Relaxed structures: Ti6Ta2Mo

Films of Ti6Ta2Mo with (0001) faces were cut to different thicknesses. Each has the bulk's composition, and bare surfaces. Indices refer to the conventional cell of the ordered crystal (P-3). The in-plane lattice was held at the bulk's, and all atoms relaxed.

The (0001) surface of Ti6Ta2Mo (P-3), 5.6 Å film, relaxed in PBEsol (doubtful: the cells may differ in a second way, such as a distortion that only some of them made, so their differences needn't come from the stated change):
18
Lattice="7.8399 0 0 -3.9199 6.7895 0 0 0 17.3635" pbc="T T F"
Ti 1.186 2.072 6.495
Ti -2.718 4.726 6.495
Ti 1.532 6.781 6.495
Mo 0 0 7.443
Ta 3.92 2.263 7.406
Ta 0 4.526 7.438
Ti 2.579 0.01 8.184
Ti 6.541 2.228 8.184
Ti 2.639 4.551 8.184
Ti 1.281 2.239 9.179
Ti -2.621 4.561 9.179
Ti 1.341 6.779 9.179
Mo 0 0 9.92
Ta 3.92 2.263 9.926
Ta 0 4.526 9.957
Ti 2.388 0.009 10.868
Ti 6.638 2.063 10.868
Ti 2.734 4.717 10.868

The (0001) surface of Ti6Ta2Mo (P-3), 8.4 Å film, relaxed in PBEsol (doubtful: the cells may differ in a second way, such as a distortion that only some of them made, so their differences needn't come from the stated change):
27
Lattice="7.8399 0 0 -3.9199 6.7895 0 0 0 20.1726" pbc="T T F"
Ti 1.202 2.085 6.497
Ti -2.716 4.706 6.497
Ti 1.513 6.789 6.497
Mo 0 0 7.495
Ta 3.92 2.263 7.502
Ta 0 4.526 7.508
Ti 2.549 0.001 8.061
Ti 6.565 2.207 8.061
Ti 2.646 4.581 8.061
Ti 5.243 -0.001 9.155
Ti 1.298 2.249 9.155
Ti -2.621 4.541 9.155
Mo 0 0 10.086
Ta 3.92 2.263 10.084
Ta 0 4.526 10.089
Ti 2.597 0.001 11.018
Ti -1.299 2.248 11.018
Ti 2.622 4.54 11.018
Ti 1.274 2.208 12.111
Ti -2.645 4.582 12.111
Ti 1.371 6.789 12.111
Mo 0 0 12.678
Ta 3.92 2.263 12.665
Ta 0 4.526 12.67
Ti 2.407 0.001 13.676
Ti 6.636 2.084 13.676
Ti 2.717 4.705 13.676

The (0001) surface of Ti6Ta2Mo (P-3), 11.2 Å film, relaxed in PBEsol (doubtful: the cells may differ in a second way, such as a distortion that only some of them made, so their differences needn't come from the stated change):
36
Lattice="7.8399 0 0 -3.9199 6.7895 0 0 0 22.9817" pbc="T T F"
Ti 5.379 0 6.496
Ti 1.23 2.132 6.496
Ti -2.689 4.658 6.496
Mo 0 0 7.403
Ta 3.92 2.263 7.558
Ta 0 4.526 7.558
Ti 2.532 0 8.02
Ti -1.266 2.193 8.02
Ti 2.654 4.597 8.02
Ti 5.26 0 9.154
Ti 1.29 2.234 9.154
Ti -2.63 4.555 9.154
Mo 0 0 10.073
Ta 3.92 2.263 10.182
Ta 0 4.526 10.182
Ti 2.537 0 10.968
Ti -1.269 2.197 10.968
Ti 2.651 4.592 10.968
Ti 5.302 0 12.014
Ti 1.269 2.198 12.014
Ti -2.651 4.592 12.014
Ta 3.92 2.263 12.799
Ta 0 4.526 12.8
Mo 0 0 12.909
Ti 2.58 0 13.828
Ti -1.29 2.234 13.828
Ti 2.63 4.555 13.828
Ti 5.308 0 14.962
Ti 1.266 2.193 14.962
Ti -2.654 4.597 14.962
Ta 3.92 2.263 15.424
Ta 0 4.526 15.424
Mo 0 0 15.579
Ti 2.461 0 16.486
Ti -1.231 2.131 16.486
Ti 2.69 4.658 16.486
